Relaxed structures: FeNiAsCl

In FeNiAsCl, every Ni atom was replaced by Mn or Pd. Each began in the structure of FeNiAsCl, and the atoms and the lattice relaxed within its symmetry.

FePdAsCl (Pmm2), held on the lattice of FeNiAsCl, spin-polarized, relaxed in rev-vdW-DF2 (VASP):
{"group": "Pmm2", "cell": {"a": 3.485, "b": 3.53, "c": 5.804}, "sites": [["As", "1b", 0, 0.5, 0.688], ["Cl", "1c", 0.5, 0, 0.3226], ["Fe", "1a", 0, 0, 0.0196], ["Pd", "1d", 0.5, 0.5, 0.9699]]}
